Relaxed structures: K3TiCl6

In K3TiCl6, a fraction x of the K atoms was replaced by Rb. Every composition used one cell of 10 atoms with 3 of these sites, and the atoms and the lattice relaxed.

K3TiCl6 (R-3), spin-polarized, relaxed in PBEsol:
{"group": "R-3", "cell": {"a": 7.594, "c": 17.243}, "sites": [["Cl", "18f", 0.0441, 0.28, 0.58], ["K", "3a", 0, 0, 0], ["K", "6c", 0, 0, 0.2731], ["Ti", "3b", 0, 0, 0.5]]}

K3TiCl6 (R-3), spin-polarized, relaxed in r2SCAN:
{"group": "R-3", "cell": {"a": 7.664, "c": 17.325}, "sites": [["Cl", "18f", 0.0456, 0.2815, 0.58], ["K", "3a", 0, 0, 0], ["K", "6c", 0, 0, 0.2708], ["Ti", "3b", 0, 0, 0.5]]}

RbK2TiCl6 (R-3), spin-polarized, relaxed in PBEsol:
{"group": "R-3", "cell": {"a": 7.738, "c": 17.494}, "sites": [["Cl", "18f", 0.0263, 0.2682, 0.579], ["K", "6c", 0, 0, 0.2788], ["Rb", "3a", 0, 0, 0], ["Ti", "3b", 0, 0, 0.5]]}

RbK2TiCl6 (R-3), spin-polarized, relaxed in r2SCAN:
{"group": "R-3", "cell": {"a": 7.821, "c": 17.585}, "sites": [["Cl", "18f", 0.0266, 0.2688, 0.5791], ["K", "6c", 0, 0, 0.277], ["Rb", "3a", 0, 0, 0], ["Ti", "3b", 0, 0, 0.5]]}

KRb2TiCl6 (R-3), spin-polarized, relaxed in PBEsol:
{"group": "R-3", "cell": {"a": 7.659, "c": 17.398}, "sites": [["Cl", "18f", 0.0471, 0.4496, 0.2456], ["K", "3a", 0, 0, 0], ["Rb", "6c", 0, 0, 0.261], ["Ti", "3b", 0, 0, 0.5]]}

KRb2TiCl6 (R-3), spin-polarized, relaxed in r2SCAN:
{"group": "R-3", "cell": {"a": 7.726, "c": 17.551}, "sites": [["Cl", "18f", 0.0448, 0.451, 0.2452], ["K", "3a", 0, 0, 0], ["Rb", "6c", 0, 0, 0.258], ["Ti", "3b", 0, 0, 0.5]]}

Rb3TiCl6 (R-3), spin-polarized, relaxed in PBEsol:
{"group": "R-3", "cell": {"a": 7.835, "c": 17.559}, "sites": [["Cl", "18f", 0.0494, 0.2742, 0.5783], ["Rb", "3a", 0, 0, 0], ["Rb", "6c", 0, 0, 0.2673], ["Ti", "3b", 0, 0, 0.5]]}

Rb3TiCl6 (R-3), spin-polarized, relaxed in r2SCAN:
{"group": "R-3", "cell": {"a": 7.923, "c": 17.652}, "sites": [["Cl", "18f", 0.0514, 0.2754, 0.5783], ["Rb", "3a", 0, 0, 0], ["Rb", "6c", 0, 0, 0.264], ["Ti", "3b", 0, 0, 0.5]]}
